Relaxed structures: Ca6SnSiO2

The Sn and Si atoms of Ca6SnSiO2 were arranged in different patterns on the sites that they share. All patterns used one cell of 20 atoms with 4 of these sites, and the atoms and the lattice relaxed.

Ca6SnSiO2 (started in Fm-3m), relaxed in PBEsol (GPAW):
{"group": "I4/mmm", "cell": {"a": 6.679, "c": 9.464}, "sites": [["Ca", "4c", 0, 0.5, 0], ["Ca", "8f", 0.25, 0.25, 0.25], ["O", "4d", 0, 0.5, 0.25], ["Si", "2a", 0, 0, 0], ["Sn", "2b", 0, 0, 0.5]]}

Ca6SnSiO2 (started in Fm-3m), relaxed in r2SCAN (VASP):
{"group": "I4/mmm", "cell": {"a": 6.743, "c": 9.544}, "sites": [["Ca", "4c", 0, 0.5, 0], ["Ca", "8f", 0.25, 0.25, 0.25], ["O", "4d", 0, 0.5, 0.25], ["Si", "2a", 0, 0, 0], ["Sn", "2b", 0, 0, 0.5]]}

Ca6SnSiO2 (P4/mmm), P4/mmm order with 67% unlike pairs, relaxed in HSE06 (VASP):
{"group": "P4/mmm", "cell": {"a": 6.748, "c": 4.764}, "sites": [["Ca", "2e", 0, 0.5, 0.5], ["Ca", "4j", 0.2539, 0.2539, 0], ["O", "2f", 0, 0.5, 0], ["Si", "1d", 0.5, 0.5, 0.5], ["Sn", "1b", 0, 0, 0.5]]}

Ca6SnSiO2 (P4/mmm), P4/mmm order with 67% unlike pairs, relaxed in PBEsol (GPAW):
{"group": "P4/mmm", "cell": {"a": 6.686, "c": 4.717}, "sites": [["Ca", "2e", 0, 0.5, 0.5], ["Ca", "4j", 0.2541, 0.2541, 0], ["O", "2f", 0, 0.5, 0], ["Si", "1d", 0.5, 0.5, 0.5], ["Sn", "1b", 0, 0, 0.5]]}

Ca6SnSiO2 (P4/mmm), P4/mmm order with 67% unlike pairs, relaxed in r2SCAN (VASP):
{"group": "P4/mmm", "cell": {"a": 6.745, "c": 4.766}, "sites": [["Ca", "2e", 0, 0.5, 0.5], ["Ca", "4j", 0.2539, 0.2539, 0], ["O", "2f", 0, 0.5, 0], ["Si", "1d", 0.5, 0.5, 0.5], ["Sn", "1b", 0, 0, 0.5]]}

Ca6SnSiO2 (P4/mmm), P4/mmm order with 67% unlike pairs, relaxed in mBEEF (VASP):
{"group": "P4/mmm", "cell": {"a": 6.798, "c": 4.799}, "sites": [["Ca", "2e", 0, 0.5, 0.5], ["Ca", "4j", 0.2538, 0.2538, 0], ["O", "2f", 0, 0.5, 0], ["Si", "1d", 0.5, 0.5, 0.5], ["Sn", "1b", 0, 0, 0.5]]}

Ca6SnSiO2 (P4/mmm), P4/mmm order with 33% unlike pairs, relaxed in HSE06 (VASP):
{"group": "P4/mmm", "cell": {"a": 4.77, "c": 9.544}, "sites": [["Ca", "1a", 0, 0, 0], ["Ca", "1b", 0, 0, 0.5], ["Ca", "4i", 0, 0.5, 0.2562], ["O", "2g", 0, 0, 0.254], ["Si", "1d", 0.5, 0.5, 0.5], ["Sn", "1c", 0.5, 0.5, 0]]}

Ca6SnSiO2 (P4/mmm), P4/mmm order with 33% unlike pairs, relaxed in PBEsol (GPAW):
{"group": "P4/mmm", "cell": {"a": 4.718, "c": 9.475}, "sites": [["Ca", "1a", 0, 0, 0], ["Ca", "1b", 0, 0, 0.5], ["Ca", "4i", 0, 0.5, 0.2434], ["O", "2g", 0, 0, 0.2466], ["Si", "1c", 0.5, 0.5, 0], ["Sn", "1d", 0.5, 0.5, 0.5]]}

Ca6SnSiO2 (P4/mmm), P4/mmm order with 33% unlike pairs, relaxed in r2SCAN (VASP):
{"group": "P4/mmm", "cell": {"a": 4.767, "c": 9.542}, "sites": [["Ca", "1a", 0, 0, 0], ["Ca", "1b", 0, 0, 0.5], ["Ca", "4i", 0, 0.5, 0.256], ["O", "2g", 0, 0, 0.2536], ["Si", "1d", 0.5, 0.5, 0.5], ["Sn", "1c", 0.5, 0.5, 0]]}

Ca6SnSiO2 (P4/mmm), P4/mmm order with 33% unlike pairs, relaxed in mBEEF (VASP):
{"group": "P4/mmm", "cell": {"a": 4.808, "c": 9.628}, "sites": [["Ca", "1a", 0, 0, 0], ["Ca", "1b", 0, 0, 0.5], ["Ca", "4i", 0, 0.5, 0.2444], ["O", "2g", 0, 0, 0.2463], ["Si", "1c", 0.5, 0.5, 0], ["Sn", "1d", 0.5, 0.5, 0.5]]}
